Trigonal IrCuAl from first principles

IrCuAl was derived from CoCuAl (P3m1; itself made from Cu by substitution) by replacing Co by Ir.

Method
Structure relaxed by PBEsol in the program Quantum ESPRESSO. Also run on that structure: r2SCAN (VASP). Relaxed separately: the machine-learned potential PET-OMat-S and PBE (VASP).

Computing times, on virtual CPUs of a shared server
Method | k-points | One run
PBEsol (Quantum ESPRESSO) | 16×16×6 | 2.2 min on 1 CPU
PBE (VASP) | 16×16×6 | not given
r2SCAN (VASP) | 16×16×6 | not given
PET-OMat-S | n/a | under 1 s on 1 CPU
One run is the wall time to compute the 3-atom cell from scratch, at fixed geometry with those k-points, plus any analysis of its bands, orbitals and charges, which differs between methods.

The density of states is a broadened average over interpolated bands, and can be 20% or more from the value at the Fermi level itself. The Fermi velocity is from interpolated bands, which at times puts it 10 to 20% too low.

Structure
The crystal is trigonal (P3m1). Its primitive cell in fractional coordinates:
a, b, c = 2.76, 2.76, 6.088 Å; α, β, γ = 90°, 90°, 120°
Al 0 0 0.0004
Ir 0.6667 0.3333 0.6753
Cu 0.3333 0.6667 0.3243

Properties
Formation energy (eV/atom): PBEsol gives −0.209, PET-OMat-S gives −0.236, PBE gives −0.231
Volume per atom (Å³): PBEsol gives 13.39, PET-OMat-S gives 13.86, PBE gives 13.89
Bulk modulus (GPa): PET-OMat-S gives 169
Density of states at E_F (states/eV per atom): PBEsol gives 0.40, r2SCAN gives 0.38, PBE gives 0.40
Mean Fermi velocity (10⁵ m/s): PBEsol gives 5.6, r2SCAN gives 6.1, PBE gives 5.7

It has no band gap in PBEsol.

Stability
At 0 K, PET-OMat-S finds no imaginary vibration in a supercell of 12 atoms.